Crystal record: ScLiSn (F-43m)

This crystal was built from ScAuSn (F-43m) by replacing Au by Li.

Method
The geometry is from PBE (GPAW, 550 eV cutoff) under symmetry constraints. Values from the machine-learned potential PET-MAD-S 1.6 and PBEsol (Quantum ESPRESSO) follow a separate relaxation.

Computing times, on virtual CPUs of a shared server
Method | k-points | One run
PBE (GPAW) | 13×13×13 | 59 s on 2 CPUs
PBEsol (Quantum ESPRESSO) | 13×13×13 | not given
r2SCAN (VASP) | 13×13×13 | not given
PET-MAD-S 1.6 | n/a | under 1 s on 1 CPU
One run is the wall time to compute the 3-atom cell from scratch, at fixed geometry with those k-points, plus any analysis of its bands, orbitals and charges, which differs between methods.

The density of states is a broadened average over interpolated bands, and can be 20% or more from the value at the Fermi level itself. The Fermi velocity is from interpolated bands, which at times puts it 10 to 20% too low.

Properties
Property | Method and value
Formation energy (eV/atom) | PBE gives −0.352, PET-MAD-S 1.6 gives −0.397, PBEsol gives −0.388
Volume per atom (Å³) | PBE gives 21.11, PET-MAD-S 1.6 gives 20.93, PBEsol gives 20.24
Bulk modulus (GPa) | PBE gives 53, PET-MAD-S 1.6 gives 53
Density of states at E_F (states/eV per atom) | PBE gives 0.20, PBEsol gives 0.20
Shear modulus (GPa) | PBE gives 32, PET-MAD-S 1.6 gives 27
Debye temperature from elasticity (K) | PBE gives 321, PET-MAD-S 1.6 gives 296
Highest phonon at Γ (cm⁻¹) | PBE gives 440, PET-MAD-S 1.6 gives 440
Mean Fermi velocity (10⁵ m/s) | PBE gives 3.8, PBEsol gives 3.8

It has no band gap in PBE, and the states at the Fermi level are mainly Sc d.

Stability
At 0 K, PBE finds no imaginary vibration at the zone centre.

Structure
The crystal is cubic (F-43m). Its primitive cell in fractional coordinates:
a, b, c = 4.474, 4.474, 4.474 Å; α, β, γ = 60°, 60°, 60°
Sc 0.5 0.5 0.5
Sn 0 0 0
Li 0.75 0.75 0.75